Tetragonal Ba3Zr2NbO9 from first principles

This crystal was modelled from Ba3Zr2TiO9 (P4/mmm; itself made from BaZrO3 by substitution) by replacing Ti by Nb.

How was it computed?
Structure relaxed by PBEsol in the program VASP. Relaxed separately: the machine-learned potential SevenNet-0.

Computing times, on virtual CPUs of a shared server
Method | k-points | Work | Runs | Total CPU time
PBEsol (VASP) | 8×8×3 | 3 cells of 15 atoms, relaxed | 25 | 92 min
SevenNet-0 | n/a | 3 cells of 15 atoms, relaxed, some with phonons and elastic constants | 98 | 1.1 min
This crystal was computed as one of a series. A total includes any relaxation, mostly from another method's geometry, and further runs for band edges, spin states, other properties or references, whose cells and meshes can differ.

Where are the atoms?
{"space_group": "P4/mmm (No. 123)", "abc_angstrom": [4.143, 4.143, 12.456], "angles": [90, 90, 90], "sites": [["O", "4i", 0, 0.5, 0.1695], ["O", "2h", 0.5, 0.5, 0.3384], ["O", "1c", 0.5, 0.5, 0], ["O", "2e", 0, 0.5, 0.5], ["Nb", "1d", 0.5, 0.5, 0.5], ["Zr", "2h", 0.5, 0.5, 0.1683], ["Ba", "2g", 0, 0, 0.3357], ["Ba", "1a", 0, 0, 0]]}

What does the calculation predict?
Property | PBEsol | SevenNet-0
Formation energy (eV/atom) | −3.273 | −3.111
Volume per atom (Å³) | 14.26 | 15.09
Bulk modulus (GPa) | n/a | 152

It has no band gap in PBEsol, and the states at the Fermi level are mainly Nb d.

What is known of its stability?
At 0 K, SevenNet-0 finds no imaginary vibration in a supercell of 60 atoms.